Relaxed structures: CO2

In CO2, every O atom was replaced by S or Te. Each began in the structure of CO2, and the atoms and the lattice relaxed within its symmetry.

CS2 (Cmce), relaxed in rVV10 (our DFT code):
{"group": "Cmce", "cell": {"a": 6.099, "b": 5.346, "c": 9.118}, "sites": [["C", "4a", 0, 0, 0], ["S", "8f", 0, 0.2005, 0.1251]]}

CS2 (Cmce), relaxed in r2SCAN+D3(BJ) (our DFT code):
{"group": "Cmce", "cell": {"a": 6.195, "b": 5.414, "c": 9.216}, "sites": [["C", "4a", 0, 0, 0], ["S", "8f", 0, 0.1976, 0.122]]}

CS2 (Cmce), relaxed in r2SCAN+D4 (our DFT code):
{"group": "Cmce", "cell": {"a": 6.18, "b": 5.388, "c": 9.41}, "sites": [["C", "4a", 0, 0, 0], ["S", "8f", 0, 0.1936, 0.1221]]}

CS2 (Cmce), relaxed in optB88-vdW (CP2K):
{"group": "Cmce", "cell": {"a": 6.137, "b": 5.337, "c": 9.204}, "sites": [["C", "4a", 0, 0, 0], ["S", "8f", 0, 0.2006, 0.1237]]}

CTe2 (Cmce), relaxed in rVV10 (our DFT code):
{"group": "Cmce", "cell": {"a": 6.828, "b": 6.202, "c": 9.322}, "sites": [["C", "4a", 0, 0, 0], ["Te", "8f", 0, 0.2379, 0.1343]]}

CTe2 (Cmce), relaxed in r2SCAN+D4 (our DFT code):
{"group": "Cmce", "cell": {"a": 7.095, "b": 6.38, "c": 9.18}, "sites": [["C", "4a", 0, 0, 0], ["Te", "8f", 0, 0.2323, 0.1307]]}

CTe2 (Cmce), relaxed in optB88-vdW (CP2K):
{"group": "Cmce", "cell": {"a": 7.012, "b": 6.322, "c": 9.37}, "sites": [["C", "4a", 0, 0, 0], ["Te", "8f", 0, 0.2351, 0.1325]]}
